Relaxed structures: GeSi3O8

One point defect at a time was put into GeSi3O8: O vacancy (site 2 of 3); Si vacancy (site 1 of 2). The perfect cell has 24 atoms. Its lattice was held, and the atoms relaxed.

A neutral O vacancy (site 2 of 3) in GeSi3O8 (Cmmm), 24-atom cell, relaxed in PBE (Quantum ESPRESSO):
23
Lattice="-6.0475 0 0 0 -6.0999 0 -3.0238 3.0499 5.4927" pbc="T T T"
O -3.108 -4.945 0.041
O -6.03 -4.251 0.044
O -6.03 -1.849 0.044
O -3.108 -1.155 0.041
O -4.245 -3.05 1.317
O -1.857 -3.05 1.296
O -1.2 0 1.286
Si -6.076 -3.05 1.394
Si -2.873 0 1.369
Ge -5.65 0 2.537
Ge -3.052 -3.05 2.724
O -3.047 -1.121 2.739
O -3.047 1.121 2.739
O -6.085 -4.175 2.762
O -6.085 -1.925 2.762
Si -6.115 -3.05 4.146
O -7.934 -3.05 4.205
O -4.273 -3.05 4.176
O -7.23 0 4.165
O -4.805 0 4.237
Si -2.933 0 4.173
Si -6.092 0 5.449
Si -3.127 -3.05 5.467
